Relaxed structures: CuBS2

In CuBS2, every B atom was replaced by Al or Ga. Each began in the structure of CuBS2, and the atoms and the lattice relaxed within its symmetry.

CuBS2 (R3m), unstable to distortion according to a learned potential, relaxed in PBE (GPAW):
{"group": "R3m", "cell": {"a": 3.425, "c": 17.644}, "sites": [["B", "3a", 0, 0, 0.2414], ["Cu", "3a", 0, 0, 0.7472], ["S", "3a", 0, 0, 0.1405], ["S", "3a", 0, 0, 0.6209]]}

CuAlS2 (R3m), relaxed in PBE (GPAW):
{"group": "R3m", "cell": {"a": 3.808, "c": 18.282}, "sites": [["Al", "3a", 0, 0, 0.2411], ["Cu", "3a", 0, 0, 0.7611], ["S", "3a", 0, 0, 0.1219], ["S", "3a", 0, 0, 0.6259]]}

CuGaS2 (R3m), relaxed in PBE (GPAW) (doubtful):
{"group": "R3m", "cell": {"a": 3.834, "c": 18.553}, "sites": [["Cu", "3a", 0, 0, 0.7576], ["Ga", "3a", 0, 0, 0.242], ["S", "3a", 0, 0, 0.1211], ["S", "3a", 0, 0, 0.6293]]}
